Relaxed structures: Ta2Mo5

In Ta2Mo5, every Ta atom was replaced by Al, Ti or Nb. Each began in the structure of Ta2Mo5, and the atoms and the lattice relaxed within its symmetry.

Ta2Mo5 (C2/m), relaxed in PBEsol:
{"group": "C2/m", "cell": {"a": 10.043, "b": 3.164, "c": 7.077, "beta": 98.14}, "sites": [["Mo", "2a", 0, 0, 0], ["Mo", "4i", 0.1466, 0, 0.4271], ["Mo", "4i", 0.2116, 0.5, 0.1407], ["Ta", "4i", 0.071, 0.5, 0.7143]]}

Ta2Mo5 (C2/m), relaxed in HSE06:
{"group": "C2/m", "cell": {"a": 10.091, "b": 3.172, "c": 7.085, "beta": 97.89}, "sites": [["Mo", "2a", 0, 0, 0], ["Mo", "4i", 0.1479, 0, 0.4266], ["Mo", "4i", 0.2108, 0.5, 0.1398], ["Ta", "4i", 0.0706, 0.5, 0.7141]]}

Al2Mo5 (C2/m), relaxed in PBEsol:
{"group": "C2/m", "cell": {"a": 9.648, "b": 3.169, "c": 7.005, "beta": 97.15}, "sites": [["Al", "4i", 0.0739, 0.5, 0.7134], ["Mo", "2a", 0, 0, 0], ["Mo", "4i", 0.1527, 0, 0.4252], ["Mo", "4i", 0.2034, 0.5, 0.1367]]}

Al2Mo5 (C2/m), relaxed in HSE06:
{"group": "C2/m", "cell": {"a": 9.644, "b": 3.183, "c": 7.025, "beta": 97.42}, "sites": [["Al", "4i", 0.0738, 0.5, 0.7135], ["Mo", "2a", 0, 0, 0], ["Mo", "4i", 0.1551, 0, 0.4255], ["Mo", "4i", 0.2037, 0.5, 0.1356]]}

Ti2Mo5 (C2/m), relaxed in r2SCAN:
{"group": "C2/m", "cell": {"a": 10.04, "b": 3.145, "c": 7.006, "beta": 97.88}, "sites": [["Mo", "2a", 0, 0, 0], ["Mo", "4i", 0.1497, 0, 0.4272], ["Mo", "4i", 0.2094, 0.5, 0.1391], ["Ti", "4i", 0.069, 0.5, 0.7122]]}

Ti2Mo5 (C2/m), relaxed in PBEsol:
{"group": "C2/m", "cell": {"a": 9.948, "b": 3.122, "c": 6.96, "beta": 97.93}, "sites": [["Mo", "2a", 0, 0, 0], ["Mo", "4i", 0.1487, 0, 0.4277], ["Mo", "4i", 0.2101, 0.5, 0.1397], ["Ti", "4i", 0.0694, 0.5, 0.7127]]}

Ti2Mo5 (C2/m), relaxed in HSE06:
{"group": "C2/m", "cell": {"a": 10.043, "b": 3.126, "c": 6.956, "beta": 97.75}, "sites": [["Mo", "2a", 0, 0, 0], ["Mo", "4i", 0.1507, 0, 0.4268], ["Mo", "4i", 0.2089, 0.5, 0.1388], ["Ti", "4i", 0.0685, 0.5, 0.712]]}

Nb2Mo5 (C2/m), relaxed in PBEsol:
{"group": "C2/m", "cell": {"a": 10.036, "b": 3.163, "c": 7.077, "beta": 98.19}, "sites": [["Mo", "2a", 0, 0, 0], ["Mo", "4i", 0.1463, 0, 0.4273], ["Mo", "4i", 0.2124, 0.5, 0.1416], ["Nb", "4i", 0.0709, 0.5, 0.7152]]}

Nb2Mo5 (C2/m), relaxed in HSE06:
{"group": "C2/m", "cell": {"a": 10.06, "b": 3.174, "c": 7.087, "beta": 98.09}, "sites": [["Mo", "2a", 0, 0, 0], ["Mo", "4i", 0.1472, 0, 0.4269], ["Mo", "4i", 0.2119, 0.5, 0.1409], ["Nb", "4i", 0.0706, 0.5, 0.7151]]}
